Relaxed structures: K2PtH6

One point defect at a time was put into K2PtH6: H vacancy; K vacancy. The perfect cell has 36 atoms. Its lattice was held, and the atoms relaxed.

A neutral H vacancy in K2PtH6 (Fm-3m), 36-atom cell, spin-polarized, relaxed in PBE (GPAW):
{"group": "P4mm", "cell": {"a": 8.173, "c": 8.173}, "sites": [["H", "1a", 0, 0, 0.2016], ["H", "1a", 0, 0, 0.7978], ["H", "1b", 0.5, 0.5, 0.7959], ["H", "2c", 0, 0.5, 0.2973], ["H", "2c", 0, 0.5, 0.7011], ["H", "4e", 0, 0.2019, 0.9994], ["H", "4e", 0, 0.2981, 0.4995], ["H", "4f", 0.202, 0.5, 0.4992], ["H", "4f", 0.2975, 0.5, 0.0039], ["K", "4d", 0.2485, 0.2485, 0.2495], ["K", "4d", 0.2503, 0.2503, 0.7511], ["Pt", "1a", 0, 0, 0.9996], ["Pt", "1b", 0.5, 0.5, 0.9974], ["Pt", "2c", 0, 0.5, 0.4992]]}

A neutral K vacancy in K2PtH6 (Fm-3m), 36-atom cell, spin-polarized, relaxed in PBE (GPAW):
{"group": "P-43m", "cell": {"a": 8.173}, "sites": [["H", "12i", 0.04, 0.2513, 0.7487], ["H", "12i", 0.2416, 0.2416, 0.5569], ["K", "1a", 0, 0, 0], ["K", "3c", 0, 0.5, 0.5], ["K", "3d", 0, 0, 0.5], ["Pt", "4e", 0.2425, 0.2425, 0.7575]]}
